Relaxed structures: InScO3

Films of InScO3 with (100) faces were cut to different thicknesses. Each has the bulk's composition, and bare surfaces. Indices refer to the conventional cell of the ordered crystal (C2/m). The in-plane lattice was held at the bulk's, and all atoms relaxed.

The (100) surface of InScO3 (C2/m), 5.8 Å film, relaxed in PBE (VASP):
10
Lattice="3.2532 0 0 0 6.9021 0 0 0 17.7991" pbc="T T F"
O 1.627 2.111 6.79
O 1.627 4.912 6.79
Sc 0 3.511 7.102
In 1.627 0.06 7.413
O 0 0.061 8.705
O 0 3.512 9.094
In 1.627 3.512 10.386
Sc 0 0.061 10.697
O 1.627 1.461 11.009
O 1.627 5.562 11.009

The (100) surface of InScO3 (C2/m), 11.6 Å film, relaxed in PBE (VASP):
20
Lattice="3.2532 0 0 0 6.9021 0 0 0 23.6158" pbc="T T F"
O 1.627 4.898 6.749
O 1.627 2.112 6.827
Sc 0 3.53 7.129
In 1.627 0.048 7.361
O 0 6.863 8.653
O 0 3.633 9.127
In 1.627 3.576 10.443
Sc 0 0.136 10.65
O 1.627 1.428 10.785
O 1.627 5.569 11.279
O 0 3.24 12.337
O 0 0.479 12.83
Sc 1.627 1.771 12.965
In 0 5.233 13.173
O 1.627 5.176 14.489
O 1.627 1.947 14.962
In 0 1.859 16.255
Sc 1.627 5.279 16.486
O 0 6.697 16.789
O 0 3.911 16.867

The (100) surface of InScO3 (C2/m), 17.5 Å film, relaxed in PBE (VASP):
30
Lattice="3.2532 0 0 0 6.9021 0 0 0 29.4325" pbc="T T F"
O 1.627 4.893 6.748
O 1.627 2.107 6.824
Sc 0 3.524 7.126
In 1.627 0.043 7.36
O 0 6.863 8.654
O 0 3.623 9.122
In 1.627 3.564 10.439
Sc 0 0.144 10.65
O 1.627 1.42 10.788
O 1.627 5.563 11.276
O 0 3.227 12.314
O 0 0.478 12.848
Sc 1.627 1.775 12.986
In 0 5.223 13.136
O 1.627 5.111 14.454
O 1.627 2.033 14.978
In 0 1.921 16.297
Sc 1.627 5.369 16.446
O 0 6.666 16.584
O 0 3.917 17.118
O 1.627 1.581 18.156
O 1.627 5.724 18.645
Sc 0 0.098 18.783
In 1.627 3.58 18.993
O 0 3.521 20.31
O 0 0.281 20.778
In 1.627 0.199 22.073
Sc 0 3.62 22.306
O 1.627 5.038 22.609
O 1.627 2.251 22.684
